Computed properties of RuCo2Ni (P3m1)

The starting structure is that of Co (P6_3/mmc), with 1/4 of the Co replaced by Ni and 1/4 of the Co replaced by Ru in one ordered arrangement.

Structure relaxed by PBEsol in the program VASP. Relaxed separately: the machine-learned potential MACE-MPA-0.

Computing times, on virtual CPUs of a shared server
Method | k-points | One run
PBEsol (VASP) | 17×17×5 | not given
r2SCAN (GPAW) | 17×17×5 | 6.6 min on 8 CPUs
MACE-MPA-0 | n/a | under 1 s on 1 CPU
One run is the wall time to compute the 4-atom cell from scratch, at fixed geometry with those k-points, plus any analysis of its bands, orbitals and charges, which differs between methods.

The plasma energy is the unscreened one, from the bands' slopes on the Fermi surface, which was sampled on a fine grid of its own, and not on the k-mesh. It is not the plasmon's energy, which is shifted by transitions between bands. Among metals that have been measured, Drude fits to optical data mostly come within 10% of such values for simple and noble metals. They are up to about 40% lower for transition metals and their compounds, and lower still for strongly correlated ones. The mean over directions is a root mean square. Bulk RuCo2Ni was computed with parallel spins. At its relaxed geometry under PBEsol, the lower of two antiparallel starts ends within 15 meV per magnetic atom, so the true order is left open.

The crystal is trigonal (P3m1). Its primitive cell in JSON:
{"lattice_angstrom": [[2.5498, 0.0, 0.0], [-1.2749, 2.2082, 0.0], [0.0, 0.0, 7.987]], "species": ["Co", "Co", "Ni", "Ru"], "fractional": [[0.3333, 0.6667, 0.6285], [0.6667, 0.3333, 0.867], [0.6667, 0.3333, 0.3832], [0.3333, 0.6667, 0.1213]]}

Formation energy (eV/atom): PBEsol gives 0.118, MACE-MPA-0 gives 0.121
Spin moment per atom (μB): PBEsol gives 0.78
Volume per atom (Å³): PBEsol gives 11.24, MACE-MPA-0 gives 11.80
Drude plasma energy (mean over directions), in eV: PBEsol gives 5.65

It has no band gap in PBEsol, and the states at the Fermi level are mainly Co d, Ni d and Ru d. r2SCAN in the program GPAW disagrees on the spin moment per atom, giving 1.02 μB.

At 0 K, MACE-MPA-0 finds no imaginary vibration in a supercell of 64 atoms. In PBEsol it is unstable against its elements.